Tetragonal CrMnAl2 from first principles

The starting structure is a calculated one from the Alexandria database (agm003168602).

Method
The geometry is from r2SCAN (our DFT code, 500 eV cutoff) under symmetry constraints. Single-point runs followed with the hybrid HSE06 (our DFT code). Values from PBEsol (our DFT code) and the machine-learned potential PET-OMat-S follow a separate relaxation.

Computing times, on virtual CPUs of a shared AMD EPYC server
Method | k-points | One run
r2SCAN (our DFT code) | 14×14×7 | 46 s on 1 CPU
r2SCAN (VASP) | 14×14×7 | not given
PBEsol (our DFT code) | 14×14×7 | 44 s on 1 CPU
r2SCAN+rVV10 (our DFT code) | 14×14×7 | 30 s on 1 CPU
HSE06 (our DFT code) | 13×13×7 | 69 s on 4 CPUs
HSEsol (our DFT code) | 13×13×7 | 57 s on 4 CPUs
PET-OMat-S | n/a | under 1 s on 1 CPU
PBEsol+DMFT (w2dynamics) | 12×12×6 | not given
One run is the wall time to compute the 4-atom cell from scratch, at fixed geometry with those k-points, plus any analysis of its bands, orbitals and charges, which differs between methods. DMFT's k-points and times are for primitive cells, which can have fewer atoms, and one run covers its bands and all the iterations of its loop.

The properties listed below are for a state with no moment on Cr or Mn. The formation energy's elemental references include antiferromagnetic fcc Mn. The Fermi velocity is from interpolated bands, which at times puts it 10 to 20% too low. HSE06 tends to make a metal's bands too wide and its moments too large, so a GGA is often nearer to measurement. The density of states is a broadened average over interpolated bands, and can be 20% or more from the value at the Fermi level itself.

Properties
Property | r2SCAN | HSE06 | PBEsol | PET-OMat-S
Formation energy (eV/atom) | −0.050 | n/a | −0.203 | −0.205
Volume per atom (Å³) | 12.41 | n/a | 12.37 | 12.66
Bulk modulus (GPa) | n/a | n/a | 172 | 169
Density of states at E_F (states/eV per atom) | 0.36 | 0.29 | 0.35 | n/a
Shear modulus (GPa) | n/a | n/a | 125 | 111
Debye temperature from elasticity (K) | n/a | n/a | 685 | 649
Highest phonon at Γ (cm⁻¹) | n/a | n/a | 439 | 416
Mean Fermi velocity (10⁵ m/s) | 3.0 | 3.7 | 3.0 | n/a

It has no band gap in r2SCAN, and the states at the Fermi level are mainly Cr d and Mn d. It has none in HSE06 or HSEsol either. Dynamical mean-field theory (PBEsol+DMFT in w2dynamics; U = 4.5 eV and J = 0.7 eV on Cr d; U = 6 eV and J = 0.76 eV on Mn d) describes the paramagnet at 600 K. Such results depend on U and J. The paramagnet is a Fermi liquid. It has a mass enhancement of 1.3 and no large unscreened d moment.

Stability
At 0 K, PBEsol finds no imaginary vibration at the zone centre.

Structure
The crystal is tetragonal (P4mm). Its primitive cell in POSCAR format:
CrMnAl2
1.0
2.9113 0 0
0 2.9113 0
0 0 5.8545
Al Cr Mn
2 1 1
Direct
0 0 0.4579
0.5 0.5 0.7557
0 0 0.0008
0.5 0.5 0.2228